Relaxed structures: Zr3TiO8

Biaxial strain was applied to Zr3TiO8 in the (001) plane. Positive strain is tensile. Indices refer to the conventional cell of the ordered crystal (I-42m). The atoms and the rest of the lattice relaxed, so that the only stress is the imposed one.

Zr3TiO8 (I-42m), relaxed in HSE06 (VASP):
{"group": "I-42m", "cell": {"a": 5.028, "c": 10.424}, "sites": [["O", "8i", 0.2068, 0.2068, 0.3431], ["O", "8i", 0.2218, 0.2218, 0.0917], ["Ti", "2a", 0, 0, 0], ["Zr", "2b", 0, 0, 0.5], ["Zr", "4d", 0, 0.5, 0.25]]}

Zr3TiO8 (I-42m), -0.8% biaxial strain in the (001) plane, relaxed in HSE06 (VASP):
{"group": "I-42m", "cell": {"a": 4.986, "c": 10.477}, "sites": [["O", "8i", 0.208, 0.208, 0.3434], ["O", "8i", 0.2223, 0.2223, 0.0919], ["Ti", "2a", 0, 0, 0], ["Zr", "2b", 0, 0, 0.5], ["Zr", "4d", 0, 0.5, 0.25]]}

Zr3TiO8 (I-42m), -0.8% biaxial strain in the (001) plane, relaxed in PBEsol (VASP):
{"group": "I-42m", "cell": {"a": 4.985, "c": 10.433}, "sites": [["O", "8i", 0.2095, 0.2095, 0.3448], ["O", "8i", 0.2231, 0.2231, 0.0933], ["Ti", "2a", 0, 0, 0], ["Zr", "2b", 0, 0, 0.5], ["Zr", "4d", 0, 0.5, 0.25]]}

Zr3TiO8 (I-42m), -0.8% biaxial strain in the (001) plane, relaxed in r2SCAN (VASP):
{"group": "I-42m", "cell": {"a": 5.007, "c": 10.509}, "sites": [["O", "8i", 0.2088, 0.2088, 0.3435], ["O", "8i", 0.223, 0.223, 0.092], ["Ti", "2a", 0, 0, 0], ["Zr", "2b", 0, 0, 0.5], ["Zr", "4d", 0, 0.5, 0.25]]}

Zr3TiO8 (I-42m), +0.8% biaxial strain in the (001) plane, relaxed in HSE06 (VASP):
{"group": "I-42m", "cell": {"a": 5.067, "c": 10.378}, "sites": [["O", "8i", 0.2057, 0.2057, 0.3427], ["O", "8i", 0.2212, 0.2212, 0.0916], ["Ti", "2a", 0, 0, 0], ["Zr", "2b", 0, 0, 0.5], ["Zr", "4d", 0, 0.5, 0.25]]}

Zr3TiO8 (I-42m), +0.8% biaxial strain in the (001) plane, relaxed in PBEsol (VASP):
{"group": "I-42m", "cell": {"a": 5.065, "c": 10.333}, "sites": [["O", "8i", 0.2071, 0.2071, 0.344], ["O", "8i", 0.222, 0.222, 0.093], ["Ti", "2a", 0, 0, 0], ["Zr", "2b", 0, 0, 0.5], ["Zr", "4d", 0, 0.5, 0.25]]}

Zr3TiO8 (I-42m), +0.8% biaxial strain in the (001) plane, relaxed in r2SCAN (VASP):
{"group": "I-42m", "cell": {"a": 5.088, "c": 10.408}, "sites": [["O", "8i", 0.2065, 0.2065, 0.3428], ["O", "8i", 0.2219, 0.2219, 0.0918], ["Ti", "2a", 0, 0, 0], ["Zr", "2b", 0, 0, 0.5], ["Zr", "4d", 0, 0.5, 0.25]]}

Zr3TiO8 (I-42m), +1.6% biaxial strain in the (001) plane, relaxed in HSE06 (VASP):
{"group": "I-42m", "cell": {"a": 5.107, "c": 10.331}, "sites": [["O", "8i", 0.2045, 0.2045, 0.3424], ["O", "8i", 0.2205, 0.2205, 0.0915], ["Ti", "2a", 0, 0, 0], ["Zr", "2b", 0, 0, 0.5], ["Zr", "4d", 0, 0.5, 0.25]]}

Zr3TiO8 (I-42m), +1.6% biaxial strain in the (001) plane, relaxed in PBEsol (VASP):
{"group": "I-42m", "cell": {"a": 5.106, "c": 10.287}, "sites": [["O", "8i", 0.2059, 0.2059, 0.3436], ["O", "8i", 0.2214, 0.2214, 0.0928], ["Ti", "2a", 0, 0, 0], ["Zr", "2b", 0, 0, 0.5], ["Zr", "4d", 0, 0.5, 0.25]]}

Zr3TiO8 (I-42m), +1.6% biaxial strain in the (001) plane, relaxed in r2SCAN (VASP):
{"group": "I-42m", "cell": {"a": 5.128, "c": 10.36}, "sites": [["O", "8i", 0.2052, 0.2052, 0.3425], ["O", "8i", 0.2213, 0.2213, 0.0917], ["Ti", "2a", 0, 0, 0], ["Zr", "2b", 0, 0, 0.5], ["Zr", "4d", 0, 0.5, 0.25]]}

Zr3TiO8 (I-42m), +1.6% biaxial strain in the (001) plane, other dimensions held, relaxed in HSE06 (VASP):
{"group": "I-42m", "cell": {"a": 5.107, "c": 10.418}, "sites": [["O", "8i", 0.2042, 0.2042, 0.3414], ["O", "8i", 0.2209, 0.2209, 0.0904], ["Ti", "2a", 0, 0, 0], ["Zr", "2b", 0, 0, 0.5], ["Zr", "4d", 0, 0.5, 0.25]]}

Zr3TiO8 (I-42m), +1.6% biaxial strain in the (001) plane, other dimensions held, relaxed in PBEsol (VASP):
{"group": "I-42m", "cell": {"a": 5.106, "c": 10.382}, "sites": [["O", "8i", 0.2053, 0.2053, 0.3425], ["O", "8i", 0.2217, 0.2217, 0.0917], ["Ti", "2a", 0, 0, 0], ["Zr", "2b", 0, 0, 0.5], ["Zr", "4d", 0, 0.5, 0.25]]}

Zr3TiO8 (I-42m), +1.6% biaxial strain in the (001) plane, other dimensions held, relaxed in r2SCAN (VASP):
{"group": "I-42m", "cell": {"a": 5.128, "c": 10.441}, "sites": [["O", "8i", 0.2049, 0.2049, 0.3416], ["O", "8i", 0.2216, 0.2216, 0.0907], ["Ti", "2a", 0, 0, 0], ["Zr", "2b", 0, 0, 0.5], ["Zr", "4d", 0, 0.5, 0.25]]}
